Relaxed structures: Sn2SSe2Te

Biaxial strain was applied to Sn2SSe2Te in the (0001) plane. Positive strain is tensile. Indices refer to the conventional cell of the ordered crystal (P3m1). The atoms and the rest of the lattice relaxed, so that the only stress is the imposed one.

Sn2SSe2Te (P3m1), -1% biaxial strain in the (0001) plane, relaxed in PBE+D3(BJ) (VASP):
{"group": "P3m1", "cell": {"a": 3.816, "c": 12.126}, "sites": [["S", "1b", "1/3", "2/3", 0.7367], ["Se", "1a", 0, 0, 0.5138], ["Se", "1c", "2/3", "1/3", 0.248], ["Sn", "1b", "1/3", "2/3", 0.3818], ["Sn", "1c", "2/3", "1/3", 0.8555], ["Te", "1a", 0, 0, 0.0143]]}

Sn2SSe2Te (P3m1), +1% biaxial strain in the (0001) plane, relaxed in PBE+D3(BJ) (VASP):
{"group": "P3m1", "cell": {"a": 3.893, "c": 11.856}, "sites": [["S", "1b", "1/3", "2/3", 0.736], ["Se", "1a", 0, 0, 0.5149], ["Se", "1c", "2/3", "1/3", 0.2471], ["Sn", "1b", "1/3", "2/3", 0.3818], ["Sn", "1c", "2/3", "1/3", 0.8557], ["Te", "1a", 0, 0, 0.0145]]}

Sn2SSe2Te (P3m1), +2% biaxial strain in the (0001) plane, relaxed in PBE+D3(BJ) (VASP):
{"group": "P3m1", "cell": {"a": 3.932, "c": 11.702}, "sites": [["S", "1b", "1/3", "2/3", 0.7357], ["Se", "1a", 0, 0, 0.5154], ["Se", "1c", "2/3", "1/3", 0.2462], ["Sn", "1b", "1/3", "2/3", 0.3817], ["Sn", "1c", "2/3", "1/3", 0.856], ["Te", "1a", 0, 0, 0.0151]]}

Sn2SSe2Te (P3m1), +2% biaxial strain in the (0001) plane, other dimensions held, relaxed in PBE+D3(BJ) (VASP):
{"group": "P3m1", "cell": {"a": 3.932, "c": 11.996}, "sites": [["S", "1b", "1/3", "2/3", 0.7389], ["Se", "1a", 0, 0, 0.512], ["Se", "1c", "2/3", "1/3", 0.2489], ["Sn", "1b", "1/3", "2/3", 0.3813], ["Sn", "1c", "2/3", "1/3", 0.8566], ["Te", "1a", 0, 0, 0.0122]]}
